Relaxed structures: Fe5Sn2Si

A uniaxial stress strained Fe5Sn2Si along [010]. Positive strain is tensile. Indices refer to the conventional cell of the ordered crystal (Cmmm). On the tetragonal axes of the simpler crystal in which Sn and Si aren't told apart, [010] is of the type <001>. The atoms and the rest of the lattice relaxed, so that the only stress is the imposed one.

Fe5Sn2Si (Cmmm), -1.5% uniaxial strain along [010], spin-polarized, not the ground state, relaxed in PBEsol:
{"group": "Cmmm", "cell": {"a": 5.804, "b": 11.864, "c": 5.806}, "sites": [["Fe", "2a", 0, 0, 0], ["Fe", "2c", 0, 0.5, 0.5], ["Fe", "16r", 0.2496, 0.3914, 0.2507], ["Si", "2b", 0, 0.5, 0], ["Si", "2d", 0, 0, 0.5], ["Sn", "4i", 0, 0.2465, 0], ["Sn", "4j", 0, 0.2535, 0.5]]}

Fe5Sn2Si (Cmmm), +1.5% uniaxial strain along [010], spin-polarized, not the ground state, relaxed in PBEsol:
{"group": "Cmmm", "cell": {"a": 5.732, "b": 12.225, "c": 5.735}, "sites": [["Fe", "2a", 0, 0, 0], ["Fe", "2c", 0, 0.5, 0.5], ["Fe", "16r", 0.2495, 0.3925, 0.2507], ["Si", "2b", 0, 0.5, 0], ["Si", "2d", 0, 0, 0.5], ["Sn", "4i", 0, 0.2468, 0], ["Sn", "4j", 0, 0.2533, 0.5]]}

Fe5Sn2Si (Cmmm), +3% uniaxial strain along [010], spin-polarized, not the ground state, relaxed in PBEsol:
{"group": "Cmmm", "cell": {"a": 5.7, "b": 12.406, "c": 5.702}, "sites": [["Fe", "2a", 0, 0, 0], ["Fe", "2c", 0, 0.5, 0.5], ["Fe", "16r", 0.2496, 0.393, 0.2506], ["Si", "2b", 0, 0.5, 0], ["Si", "2d", 0, 0, 0.5], ["Sn", "4i", 0, 0.2468, 0], ["Sn", "4j", 0, 0.2533, 0.5]]}

Fe5Sn2Si (Cmmm), +3% uniaxial strain along [010], other dimensions held, spin-polarized, not the ground state, relaxed in PBEsol:
{"group": "Cmmm", "cell": {"a": 5.767, "b": 12.406, "c": 5.77}, "sites": [["Fe", "2a", 0, 0, 0], ["Fe", "2c", 0, 0.5, 0.5], ["Fe", "16r", 0.2495, 0.3931, 0.2507], ["Si", "2b", 0, 0.5, 0], ["Si", "2d", 0, 0, 0.5], ["Sn", "4i", 0, 0.2465, 0], ["Sn", "4j", 0, 0.2537, 0.5]]}
